ZnAlInSe4 (I-4)

This crystal was derived from ZnIn2Se4 (I-4) by replacing 50% of the In by Al in an ordered pattern.

Method
PBE: plane-wave DFT (our DFT code), gave the structure
HSE06@PBE: hybrid DFT (GPAW), at the PBE geometry
PET-OMat-S+D3(BJ): machine-learned potential, relaxed for itself
r2SCAN: meta-GGA DFT (our DFT code), relaxed for itself

Computing times, on virtual CPUs of a shared Intel Xeon (Granite Rapids) server
Method | k-points | One run
PBE (our DFT code) | 6×6×6 | 85 s on 1 CPU
r2SCAN (our DFT code) | 6×6×6 | 50 s on 1 CPU
HSE06@PBE (GPAW) | 3×3×3 | not given
PET-OMat-S+D3(BJ) | n/a | under 1 s on 1 CPU
One run is the wall time to compute the 7-atom cell from scratch, at fixed geometry with those k-points, plus any analysis of its bands, orbitals and charges, which differs between methods.

Structure
The crystal is tetragonal (I-4). Its primitive cell in POSCAR format:
ZnAlInSe4
1.0
-2.8208 2.8208 5.8175
2.8208 -2.8208 5.8175
2.8208 2.8208 -5.8175
Zn Se Al In
1 4 1 1
Direct
0 0 0
0.6444 0.156 0.0481
0.1079 0.5963 0.9519
0.4037 0.3556 0.5116
0.844 0.8921 0.4884
0.5 0.5 0
0.25 0.75 0.5

Al has 4 Se at 2.43 Å; Zn has 4 Se at 2.51 Å; In has 4 Se at 2.63 Å.

Properties
Property | Method and value
Band gap (eV) | PBE gives 1.48, HSE06@PBE gives 2.27, r2SCAN gives 2.10
Formation energy (eV/atom) | PBE gives −0.716, PET-OMat-S+D3(BJ) gives −0.684
Volume per atom (Å³) | PBE gives 26.45, PET-OMat-S+D3(BJ) gives 24.96, r2SCAN gives 25.69
Mean static permittivity | PBE gives 10.5
Bulk modulus (GPa) | PBE gives 34, PET-OMat-S+D3(BJ) gives 39, r2SCAN gives 40
Harmonic-mean electron mass (m_e) | PBE gives 0.155
Mean electronic permittivity | PBE gives 7.12
Shear modulus (GPa) | PBE gives 20, PET-OMat-S+D3(BJ) gives 22, r2SCAN gives 23

In PBE the gap is direct; the valence edge is mainly Se p.

Stability
At 0 K, PBE finds no imaginary vibration at the zone centre.